Computed properties of Rh3Zn2Al (Cmmm)

The starting structure is a calculated one from the Alexandria database (agm005717966).

How was it computed?
Structure relaxed by r2SCAN in our DFT code. Also run on that structure: the hybrid HSE06 (our DFT code). Relaxed separately: PBEsol (our DFT code) and the machine-learned potential PET-OMAD-S.

Computing times, on virtual CPUs of a shared AMD EPYC server
Method | k-points | One run
r2SCAN (our DFT code) | 8×8×6 | 2.2 min on 1 CPU
r2SCAN (VASP) | 8×8×6 | not given
PBEsol (our DFT code) | 8×8×6 | 79 s on 1 CPU
r2SCAN (our DFT code, second run) | 8×8×6 | 97 s on 1 CPU
HSE06 (our DFT code) | 8×8×6 | 2 min on 12 CPUs
PET-OMAD-S | n/a | under 1 s on 1 CPU
PBEsol+DMFT (w2dynamics) | 8×6×8 | not given
One run is the wall time to compute the 12-atom cell from scratch, at fixed geometry with those k-points, plus any analysis of its bands, orbitals and charges, which differs between methods. DMFT's k-points and times are for primitive cells, which can have fewer atoms, and one run covers its bands and all the iterations of its loop.

HSE06 tends to make a metal's bands too wide and its moments too large, so a GGA is often nearer to measurement. The density of states is a broadened average over interpolated bands, and can be 20% or more from the value at the Fermi level itself.

Where are the atoms?
The crystal is orthorhombic (Cmmm). Its primitive cell in extended XYZ format, in Å:
12
Lattice="2.1065 -6.3156 0 2.1065 6.3156 0 0 0 5.9679" pbc="T T T"
Al 2.107 -4.224 2.984
Al 2.107 4.224 2.984
Zn 2.107 0 0
Zn 2.107 0 2.984
Zn 2.107 -4.211 0
Zn 2.107 4.211 0
Rh 0 0 1.506
Rh 0 0 4.462
Rh 2.107 -2.121 1.518
Rh 2.107 2.121 4.45
Rh 2.107 2.121 1.518
Rh 2.107 -2.121 4.45

What does the calculation predict?
Formation energy (eV/atom): r2SCAN gives −0.724, PBEsol gives −0.657, PET-OMAD-S gives −0.667
Volume per atom (Å³): r2SCAN gives 13.23, PBEsol gives 13.10, PET-OMAD-S gives 13.09
Bulk modulus (GPa): PBEsol gives 206, PET-OMAD-S gives 189
Density of states within 0.4 eV of E_F (states/eV per atom): r2SCAN gives 0.38, HSE06 gives 0.27, PBEsol gives 0.44
Shear modulus (GPa): PBEsol gives 98, PET-OMAD-S gives 90
Debye temperature from elasticity (K): PBEsol gives 444, PET-OMAD-S gives 426
Highest phonon at Γ (cm⁻¹): PBEsol gives 330, PET-OMAD-S gives 325

It has no band gap in r2SCAN, and the states at the Fermi level are mainly Rh d. It has none in HSE06 either. Dynamical mean-field theory (PBEsol+DMFT in w2dynamics; U = 4.5 eV and J = 0.67 eV on Rh d) describes the paramagnet at 600 K. Such results depend on U and J. The paramagnet is a Fermi liquid. It has a mass enhancement of 1.1 and no large unscreened d moment.

What is known of its stability?
At 0 K, PBEsol finds no imaginary vibration at the zone centre.